Relaxed structures: Zn12In

The amount of Ga in Zn12In was varied, by putting it in place of one Zn atom (site 3 of 3) in cells of 26 and 13 atoms. In each cell the atoms and the lattice relaxed.

Zn12In (I4/mmm), relaxed in PBEsol:
{"group": "I4/mmm", "cell": {"a": 8.895, "c": 5.059}, "sites": [["In", "2a", 0, 0, 0], ["Zn", "8f", 0.25, 0.25, 0.25], ["Zn", "8i", 0, 0.3534, 0], ["Zn", "8j", 0, 0.2201, 0.5]]}

Zn12In (I4/mmm), relaxed in HSE06:
{"group": "I4/mmm", "cell": {"a": 9.107, "c": 5.175}, "sites": [["In", "2a", 0, 0, 0], ["Zn", "8f", 0.25, 0.25, 0.25], ["Zn", "8i", 0, 0.3531, 0], ["Zn", "8j", 0, 0.2201, 0.5]]}

Ga substituting for Zn (site 3 of 3) in Zn12In (I4/mmm), 4.17% Ga, relaxed in r2SCAN (doubtful: the cells may differ in a second way, such as a distortion that only some of them made, so their differences needn't come from the stated change):
26
Lattice="-4.3484 -4.5416 -2.6192 4.3484 -4.5416 -2.6192 -4.3484 -4.5074 7.8059" pbc="T T T"
Zn -2.065 -9.075 -2.632
Zn -0.001 -6.935 -2.618
In -4.287 -4.476 -2.258
Zn -2.193 -11.26 -1.267
Zn -2.183 -6.788 -1.347
Zn -2.167 -2.315 -1.328
Zn -4.349 -6.673 -0.027
Zn -0.007 -5.868 -0.029
Zn -2.264 -4.533 -0.013
Zn -0.007 -3.198 0.003
Zn -2.924 -9.02 0.268
Zn -2.167 -6.751 1.302
Zn -2.183 -2.278 1.322
In -4.287 -4.59 2.232
Zn -4.366 -10.354 2.568
Ga -1.396 -9.057 2.581
Zn -4.366 -7.761 2.593
Zn -0.025 -6.683 2.593
Zn -1.306 -4.428 3.009
Zn -6.589 -6.866 3.914
Zn -2.241 -6.708 3.867
Zn -5.654 -9.145 4.771
Zn -2.924 -9.095 4.893
Zn -4.374 -6.891 5.187
Zn -3.058 -4.516 5.2
Zn -2.193 -6.855 6.428

Ga substituting for Zn (site 3 of 3) in Zn12In (I4/mmm), 4.17% Ga, relaxed in PBEsol (doubtful: the cells may differ in a second way, such as a distortion that only some of them made, so their differences needn't come from the stated change):
26
Lattice="-4.4317 -4.4994 -2.5787 4.4317 -4.4994 -2.5787 -4.4317 -4.4097 7.5886" pbc="T T T"
In 0.045 -8.943 -4.928
Zn -2.09 -8.976 -2.616
Zn -0.007 -7.023 -2.605
Zn -2.219 -6.733 -1.326
Zn 2.212 -6.72 -1.327
Zn -0.006 -5.803 -0.118
Zn -4.439 -6.43 -0.047
Zn -2.332 -4.477 -0.037
Zn -0.006 -3.151 0.045
Zn -3.06 -8.894 0.131
Zn -2.213 -6.684 1.24
Zn 2.187 -6.698 1.246
In -4.387 -4.511 2.275
Zn -4.444 -10.223 2.47
Ga -1.431 -8.932 2.468
Zn -4.444 -7.64 2.466
Zn -0.007 -6.629 2.496
Zn -1.313 -4.366 2.718
Zn -6.674 -6.739 3.758
Zn -2.242 -6.625 3.757
Zn -5.745 -8.998 4.797
Zn -3.06 -8.969 4.805
Zn -4.439 -6.734 5.019
Zn -3.041 -4.432 5.047
Zn -6.645 -6.679 6.275
Zn -2.245 -6.666 6.269

Ga substituting for Zn (site 3 of 3) in Zn12In (I4/mmm), 4.17% Ga, relaxed in HSE06 (doubtful: the cells may differ in a second way, such as a distortion that only some of them made, so their differences needn't come from the stated change):
26
Lattice="-4.4627 -4.6133 -2.638 4.4627 -4.6133 -2.638 -4.4627 -4.5802 7.8648" pbc="T T T"
In 0.04 -9.18 -5.043
Zn -2.09 -9.218 -2.65
Zn -0.003 -7.189 -2.652
Zn -2.257 -11.49 -1.305
Zn -2.232 -6.92 -1.332
Zn 2.231 -6.903 -1.33
Zn -0.004 -5.957 -0.068
Zn -4.466 -6.634 -0.01
Zn -2.367 -4.605 -0.012
Zn -0.004 -3.253 0.043
Zn -3.057 -9.154 0.214
Zn -2.225 -6.867 1.32
In -4.423 -4.644 2.38
Zn -4.471 -10.52 2.612
Ga -1.463 -9.202 2.601
Zn -4.471 -7.884 2.59
Zn -0.01 -6.832 2.623
Zn -1.337 -4.507 2.844
Zn -6.726 -6.956 3.924
Zn -2.263 -6.834 3.916
Zn -5.8 -9.284 4.996
Zn -3.057 -9.25 4.988
Zn -4.472 -6.959 5.217
Zn -3.066 -4.588 5.239
Zn -6.687 -6.923 6.52
Zn -2.257 -6.914 6.507

Ga substituting for Zn (site 3 of 3) in Zn12In (I4/mmm), 8.33% Ga, relaxed in r2SCAN:
13
Lattice="0 -0.0008 5.121 4.4926 4.4841 -2.5612 -4.4926 4.4833 2.5598" pbc="T T T"
Ga 2.501 4.484 -0.001
Zn 2.222 2.22 1.283
Zn 2.222 6.747 1.282
Zn -0.016 2.063 2.56
In -4.335 4.483 2.56
Zn -1.273 4.483 2.56
Zn 1.337 4.483 2.56
Zn -0.016 6.903 2.559
Zn 2.222 2.22 3.837
Zn 2.222 6.746 3.836
Zn -0.037 3.157 5.121
Zn -2.521 4.483 5.12
Zn -0.037 5.809 5.12

Ga substituting for Zn (site 3 of 3) in Zn12In (I4/mmm), 8.33% Ga, relaxed in PBEsol:
13
Lattice="0 0.0005 5.1081 4.4587 4.4662 -2.5536 -4.4587 4.4667 2.5545" pbc="T T T"
Ga 2.547 4.466 0
Zn -0.006 2.069 2.554
In -4.372 4.467 2.554
Zn -1.284 4.467 2.554
Zn 1.337 4.467 2.554
Zn -0.006 6.864 2.555
Zn -2.247 2.264 3.833
Zn -2.247 6.67 3.833
Zn -0.024 3.154 5.108
Zn -2.558 4.467 5.109
Zn -0.024 5.78 5.11
Zn -2.247 2.264 6.384
Zn -2.247 6.67 6.384

Ga substituting for Zn (site 3 of 3) in Zn12In (I4/mmm), 8.33% Ga, relaxed in HSE06:
13
Lattice="0 -0.0002 5.2161 4.5673 4.5645 -2.6083 -4.5673 4.5643 2.6078" pbc="T T T"
Ga 2.562 4.564 0
Zn -0.005 2.086 2.608
In -4.475 4.564 2.608
Zn -1.305 4.564 2.608
Zn 1.363 4.564 2.608
Zn -0.005 7.043 2.608
Zn -2.298 2.309 3.913
Zn -2.298 6.82 3.913
Zn -0.024 3.215 5.216
Zn -2.598 4.564 5.216
Zn -0.024 5.913 5.216
Zn -2.298 2.309 6.519
Zn -2.298 6.82 6.519
